Relaxed structures: BaZrSe3

In BaZrSe3, every Se atom was replaced by S or Te. Each began in the structure of BaZrSe3, and the atoms and the lattice relaxed within its symmetry.

BaZrS3 (P63/mmc), unstable to distortion according to a learned potential, relaxed in PBE:
{"group": "P6_3/mmc", "cell": {"a": 6.91, "c": 6.254}, "sites": [["Ba", "2d", "1/3", "2/3", 0.75], ["S", "6h", 0.1698, 0.3396, 0.25], ["Zr", "2a", 0, 0, 0]]}
